Ca2AsVO6 (Cmc21)

The starting structure is that of Ca2BiAsO6 (Cmc21), with Bi replaced by V.

Method
VASP relaxed the atoms and the lattice in PBE+U, with PBE PAW potentials (O, Ca_pv, V_pv, As), a 520 eV cutoff, Gaussian smearing of 0.05 eV, U = 3.25 eV on V d and 3×3×4 k-points along the computed cell's own vectors. r2SCAN was run once at that geometry, with no U, from the same starting spins. The spins are collinear and spin–orbit coupling is left out, so no moment has an orbital part. An atom's moment is the part within a sphere round it, so the atoms' moments needn't add up to the cell's. In a test, such moments on V to Ni lay typically 0.2 to 0.4 μB from measured ordered moments. In a test, a search of spin orders like the one below ended with antiparallel spins for three in four known antiferromagnets, and with parallel ones for seven in eight ferromagnets.

Computing times, on virtual CPUs of a shared server
Method | k-points | Work | Runs | Total CPU time
PBE+U (VASP) | 3×3×4 | 1 cell of 20 atoms, relaxed | 7 | 97 min
r2SCAN (VASP) | 3×3×4 | 1 cell of 20 atoms, fixed geometry | 1 | 33 min
A total includes any relaxation, mostly from another method's geometry, and further runs for band edges, spin states, other properties or references, whose cells and meshes can differ.

The PBE+U formation energy is against the pure elements, each relaxed by the same method but with no U on V. It includes the fitted corrections of Wang et al. (2021) that the Materials Project uses: −0.687 eV for each O and −1.700 eV for each V. In a test on known compounds, such values lay typically 0.05 eV per atom from measured enthalpies, and over 0.18 in one case of ten. It doesn't show whether the crystal is stable against other compounds.

Structure
The crystal is orthorhombic (Cmc21). Its 20-atom cell in POSCAR format:
Ca2AsVO6
1.0
4.518 -5.6793 0
4.518 5.6793 0
0 0 5.3092
O Ca V As
12 4 2 2
Direct
0.3324 0.3829 0.539
0.128 0.5816 0.0212
0.5816 0.128 0.5212
0.6171 0.6676 0.539
0.8006 0.1994 0.9917
0.6676 0.6171 0.039
0.1994 0.8006 0.4917
0.3829 0.3324 0.039
0.9401 0.0599 0.5495
0.872 0.4184 0.5212
0.0599 0.9401 0.0495
0.4184 0.872 0.0212
0.099 0.3035 0.241
0.6965 0.901 0.241
0.3035 0.099 0.741
0.901 0.6965 0.741
0.4329 0.5671 0.8114
0.5671 0.4329 0.3114
0.2021 0.7979 0.1711
0.7979 0.2021 0.6711

Spin moments in μB, in the same order of atoms:
PBE+U: −0.01 0.00 0.00 −0.01 0.00 0.01 0.00 0.01 0.00 0.00 0.00 0.00 0.00 0.00 0.00 0.00 1.86 −1.86 0.00 0.00
r2SCAN: −0.01 0.00 0.00 −0.01 0.00 0.01 0.00 0.01 0.00 0.00 0.00 0.00 0.00 0.00 0.00 0.00 1.78 −1.78 0.00 0.00

Results
Property | Method and value
Net spin moment of the 20-atom cell | PBE+U gives 0.00 μB, r2SCAN gives 0.00 μB
Formation energy | PBE+U gives −2.659 eV/atom
Volume | PBE+U gives 13.62 Å³ per atom

In PBE+U the state given has antiparallel spins that cancel, and a gap at the computed k-points. Its spins started with sizes of 3 μB on V. The crystal was first relaxed from a start with parallel spins, and one other pattern of signs was then tried at that geometry. That lay 16 meV per atom of V below the first state, so it was relaxed in its turn and is the one given. The first had parallel spins, with a net moment of 4.00 μB for this cell. An order that wasn't tried may lie lower. The relaxation kept the symmetry of the atoms and their starting spins. Any distortions of under 0.02 Å were then averaged out.